Relaxed structures: CsAuSe3

Films of CsAuSe3 with (001) faces were cut to different thicknesses. Each has the bulk's composition, and bare surfaces. The in-plane lattice was held at the bulk's, and all atoms relaxed.

CsAuSe3 (C2/c), relaxed in HSE06:
{"group": "C2/c", "cell": {"a": 6.683, "b": 14.005, "c": 7.893, "beta": 108.87}, "sites": [["Au", "4e", 0, 0.4226, 0.75], ["Cs", "4e", 0, 0.1477, 0.75], ["Se", "4e", 0, 0.1875, 0.25], ["Se", "8f", 0.2309, 0.4144, 0.5701]]}

The (001) surface of CsAuSe3 (C2/c), 3.5 Å film, relaxed in HSE06:
5
Lattice="7.7725 0.1215 0 -2.9657 5.9876 0 0 0 15.8272" pbc="T T F"
Se 5.256 2.52 6.568
Au 6.235 0.78 7.914
Se 3.415 3.111 7.914
Cs -0.154 5.072 7.914
Se 4.06 4.934 9.26

The (001) surface of CsAuSe3 (C2/c), 3.5 Å film, relaxed in PBEsol:
5
Lattice="7.3363 0.0003 0 -2.8903 5.8353 0 0 0 15.8272" pbc="T T F"
Se 4.923 2.346 6.516
Au 5.925 0.685 7.914
Se 3.099 2.919 7.914
Cs -0.182 4.927 7.914
Se 3.749 4.716 9.311

The (001) surface of CsAuSe3 (C2/c), 3.5 Å film, relaxed in r2SCAN:
5
Lattice="7.6415 0.0879 0 -2.9409 5.9374 0 0 0 15.8272" pbc="T T F"
Se 5.147 2.46 6.543
Au 6.144 0.754 7.914
Se 3.308 3.046 7.914
Cs -0.126 5.042 7.914
Se 3.956 4.864 9.284

The (001) surface of CsAuSe3 (C2/c), 7.1 Å film, relaxed in HSE06:
10
Lattice="7.7725 0.1215 0 -2.9657 5.9876 0 0 0 19.3535" pbc="T T F"
Se 5.083 2.322 6.516
Cs -0.195 4.948 7.743
Au 6.187 0.669 7.878
Se 3.364 2.967 7.996
Se 4.159 4.862 9.191
Se 0.13 2.291 10.162
Se 0.925 4.186 11.358
Au 1.068 0.497 11.475
Cs 4.485 2.205 11.61
Se -0.793 4.831 12.837

The (001) surface of CsAuSe3 (C2/c), 7.1 Å film, relaxed in PBEsol:
10
Lattice="7.3363 0.0003 0 -2.8903 5.8353 0 0 0 19.3535" pbc="T T F"
Se 4.781 2.175 6.594
Cs -0.279 4.902 7.741
Au 5.897 0.609 8.039
Se 3.031 2.762 8.1
Se 3.85 4.645 9.404
Se 0.092 2.208 9.95
Au 0.936 0.409 11.315
Se 0.911 4.091 11.253
Cs 4.221 1.951 11.613
Se -0.839 4.678 12.759

The (001) surface of CsAuSe3 (C2/c), 7.1 Å film, relaxed in r2SCAN:
10
Lattice="7.6415 0.0879 0 -2.9409 5.9374 0 0 0 19.3535" pbc="T T F"
Se 5.036 2.276 6.581
Cs -0.236 5.048 7.763
Au 6.122 0.647 7.99
Se 3.266 2.901 8.032
Se 4.063 4.772 9.32
Se 0.125 2.288 10.034
Se 0.921 4.16 11.321
Au 1.007 0.476 11.363
Cs 4.424 2.012 11.59
Se -0.848 4.784 12.772

The (001) surface of CsAuSe3 (C2/c), 10.6 Å film, relaxed in HSE06:
15
Lattice="7.7725 0.1215 0 -2.9657 5.9876 0 0 0 22.8797" pbc="T T F"
Se 5.208 2.398 6.39
Cs -0.154 4.974 7.744
Au 6.242 0.701 7.752
Se 3.421 2.99 7.808
Se 4.134 4.865 9.078
Se 0.273 2.256 10.1
Au 1.067 0.409 11.44
Cs 4.531 2.125 11.44
Se 0.97 4.089 11.44
Se -0.911 4.646 12.78
Se 6.47 0.148 13.801
Se 4.546 0.717 15.072
Cs 0.992 2.659 15.136
Au 4.435 4.348 15.128
Se 5.158 2.498 16.489

The (001) surface of CsAuSe3 (C2/c), 10.6 Å film, relaxed in PBEsol:
15
Lattice="7.3363 0.0003 0 -2.8903 5.8353 0 0 0 22.8797" pbc="T T F"
Se 4.87 2.276 6.542
Cs -0.206 4.932 7.857
Au 5.942 0.692 7.993
Se 3.075 2.838 7.994
Se 3.831 4.697 9.352
Se 0.191 2.168 10.023
Au 0.877 0.318 11.44
Cs 4.151 1.94 11.44
Se 0.954 3.99 11.44
Se -0.958 4.486 12.856
Se 6.151 0.014 13.528
Se 4.213 0.539 14.886
Au 4.244 4.121 14.887
Cs 1 2.496 15.022
Se 4.854 2.307 16.337

The (001) surface of CsAuSe3 (C2/c), 10.6 Å film, relaxed in r2SCAN:
15
Lattice="7.6415 0.0879 0 -2.9409 5.9374 0 0 0 22.8797" pbc="T T F"
Se 5.122 2.388 6.483
Cs -0.18 5.064 7.847
Au 6.149 0.727 7.892
Se 3.297 2.97 7.876
Se 4.015 4.822 9.224
Se 0.238 2.226 10.069
Au 0.996 0.375 11.44
Cs 4.375 2.048 11.44
Se 0.971 4.06 11.44
Se -0.932 4.588 12.811
Se 6.363 0.081 13.655
Se 4.455 0.633 15.003
Cs 1.072 2.535 15.033
Au 4.399 4.261 14.987
Se 5.098 2.437 16.397

The (001) surface of CsAuSe3 (C2/c), 14.1 Å film, relaxed in HSE06:
20
Lattice="7.7725 0.1215 0 -2.9657 5.9876 0 0 0 26.406" pbc="T T F"
Se 5.14 2.303 6.306
Cs -0.189 4.901 7.604
Au 6.202 0.624 7.668
Se 3.38 2.915 7.75
Se 4.123 4.798 8.991
Se 0.187 2.203 9.98
Au 1.027 0.372 11.312
Se 0.929 4.047 11.283
Cs 4.494 2.088 11.397
Se -0.91 4.641 12.661
Se 3.458 6.028 13.745
Cs 1.019 2.593 15.009
Se 4.585 0.634 15.123
Au 4.487 4.309 15.094
Se 5.327 2.478 16.426
Se -1.575 5.871 17.415
Se 2.134 1.766 18.656
Au -0.688 4.058 18.738
Cs 2.738 5.768 18.802
Se 0.374 2.378 20.1

The (001) surface of CsAuSe3 (C2/c), 14.1 Å film, relaxed in PBEsol:
20
Lattice="7.3363 0.0003 0 -2.8903 5.8353 0 0 0 26.406" pbc="T T F"
Se 4.743 2.196 6.566
Cs -0.323 4.885 7.819
Au 5.836 0.62 8.013
Se 2.97 2.766 8.044
Se 3.751 4.637 9.372
Se 0.066 2.14 9.99
Au 0.799 0.316 11.407
Se 0.875 3.986 11.353
Cs 4.096 1.92 11.537
Se -0.979 4.523 12.819
Se 3.225 5.756 13.587
Cs 1.039 2.525 14.869
Au 4.336 4.128 14.999
Se 4.26 0.458 15.053
Se 5.07 2.304 16.416
Se -1.506 5.643 17.034
Se 2.165 1.678 18.362
Au -0.701 3.824 18.393
Cs 2.568 5.394 18.587
Se 0.392 2.249 19.84

The (001) surface of CsAuSe3 (C2/c), 14.1 Å film, relaxed in r2SCAN:
20
Lattice="7.6415 0.0879 0 -2.9409 5.9374 0 0 0 26.406" pbc="T T F"
Se 5.03 2.299 6.466
Cs -0.252 5.026 7.743
Au 6.09 0.655 7.875
Se 3.237 2.902 7.894
Se 3.991 4.765 9.207
Se 0.12 2.218 9.989
Se 0.908 4.068 11.312
Au 0.936 0.393 11.354
Cs 4.337 2.033 11.5
Se -0.936 4.648 12.73
Se 3.397 5.899 13.676
Cs 1.065 2.577 14.906
Se 4.494 0.542 15.094
Au 4.465 4.217 15.052
Se 5.282 2.392 16.417
Se -1.53 5.782 17.199
Se 2.165 1.708 18.512
Au -0.688 3.955 18.531
Cs 2.713 5.521 18.663
Se 0.372 2.31 19.94
